Relaxed structures: Pb2SbVO6

A uniaxial stress strained Pb2SbVO6 along [010]. Positive strain is tensile. Indices refer to the conventional cell of the ordered crystal (Amm2). On the tetragonal axes of the simpler crystal in which O and Sb aren't told apart, [010] is of the type <110>. The atoms and the rest of the lattice relaxed, so that the only stress is the imposed one.

Pb2SbVO6 (Amm2), -1% uniaxial strain along [010], spin-polarized, relaxed in PBEsol (VASP):
{"group": "Amm2", "cell": {"a": 8.09, "b": 5.57, "c": 5.695}, "sites": [["O", "4c", 0.2451, 0, 0.5459], ["O", "4d", 0, 0.2471, 0.7812], ["O", "4e", 0.5, 0.2417, 0.7827], ["Pb", "4c", 0.2264, 0, 0.9805], ["Sb", "2b", 0.5, 0, 0.5205], ["V", "2a", 0, 0, 0.5128]]}

Pb2SbVO6 (Amm2), +1% uniaxial strain along [010], spin-polarized, relaxed in PBEsol (VASP):
{"group": "Amm2", "cell": {"a": 8.041, "b": 5.683, "c": 5.671}, "sites": [["O", "4c", 0.244, 0, 0.5466], ["O", "4d", 0, 0.2471, 0.7834], ["O", "4e", 0.5, 0.2403, 0.783], ["Pb", "4c", 0.2266, 0, 0.9798], ["Sb", "2b", 0.5, 0, 0.5185], ["V", "2a", 0, 0, 0.5099]]}

Pb2SbVO6 (Amm2), +2% uniaxial strain along [010], spin-polarized, relaxed in PBEsol (VASP):
{"group": "Amm2", "cell": {"a": 8.013, "b": 5.739, "c": 5.666}, "sites": [["O", "4c", 0.2431, 0, 0.5474], ["O", "4d", 0, 0.2473, 0.7849], ["O", "4e", 0.5, 0.2396, 0.7831], ["Pb", "4c", 0.2268, 0, 0.9789], ["Sb", "2b", 0.5, 0, 0.5174], ["V", "2a", 0, 0, 0.5078]]}

Pb2SbVO6 (Amm2), +2% uniaxial strain along [010], other dimensions held, spin-polarized, relaxed in PBEsol (VASP):
{"group": "Amm2", "cell": {"a": 8.066, "b": 5.739, "c": 5.681}, "sites": [["O", "4c", 0.2428, 0, 0.5479], ["O", "4d", 0, 0.2474, 0.7865], ["O", "4e", 0.5, 0.2392, 0.7838], ["Pb", "4c", 0.227, 0, 0.9763], ["Sb", "2b", 0.5, 0, 0.5176], ["V", "2a", 0, 0, 0.5074]]}
